Relaxed structures: MgCl2

Sheets with different numbers of (0001) layers were taken from layered MgCl2, stacked as in the bulk. Each sheet stands free in vacuum, and its atoms and in-plane lattice relaxed.

MgCl2 (R-3m), relaxed in PBE+D3(BJ):
{"group": "R-3m", "cell": {"a": 3.624, "c": 17.598}, "sites": [["Cl", "6c", 0, 0, 0.2552], ["Mg", "3a", 0, 0, 0]]}

A sheet of MgCl2 (R-3m), 1 layer, relaxed in PBE+D3(BJ):
3
Lattice="3.625 0 0 -1.8125 3.1394 0 0 0 15.7513" pbc="T T F"
Cl 1.813 1.046 6.493
Mg 0 0 7.876
Cl 0 2.093 9.258

A sheet of MgCl2 (R-3m), 2 layers, relaxed in PBE+D3(BJ):
6
Lattice="3.6252 0 0 -1.8126 3.1395 0 0 0 21.6079" pbc="T T F"
Cl 1.813 1.047 6.482
Mg 0 0 7.864
Cl 0 2.093 9.24
Cl 0 0 12.367
Mg 0 2.093 13.744
Cl 1.813 1.047 15.126

A sheet of MgCl2 (R-3m), 4 layers, relaxed in PBE+D3(BJ):
12
Lattice="3.6258 0 0 -1.8129 3.1401 0 0 0 33.3212" pbc="T T F"
Cl 1.813 1.047 6.502
Mg 0 0 7.883
Cl 0 2.093 9.259
Cl 0 0 12.365
Mg 0 2.093 13.74
Cl 1.813 1.047 15.114
Cl 0 2.093 18.207
Mg 1.813 1.047 19.581
Cl 0 0 20.956
Cl 1.813 1.047 24.062
Mg 0 0 25.438
Cl 0 2.093 26.819
